Relaxed structures: Nb3Ru8Al

In Nb3Ru8Al, every Nb atom was replaced by Ti, Ta or W. Each began in the structure of Nb3Ru8Al, and the atoms and the lattice relaxed within its symmetry.

W3Ru8Al (R3m), held on the lattice of Nb3Ru8Al, relaxed in PBEsol:
{"group": "R3m", "cell": {"a": 5.041, "c": 24.621}, "sites": [["Al", "3a", 0, 0, 0.878], ["Ru", "3a", 0, 0, 0.189], ["Ru", "3a", 0, 0, 0.6879], ["Ru", "9b", 0.0001, 0.5001, 0.4372], ["Ru", "9b", 0.1672, 0.3344, 0.2715], ["W", "3a", 0, 0, 0.0075], ["W", "3a", 0, 0, 0.3708], ["W", "3a", 0, 0, 0.4909]]}
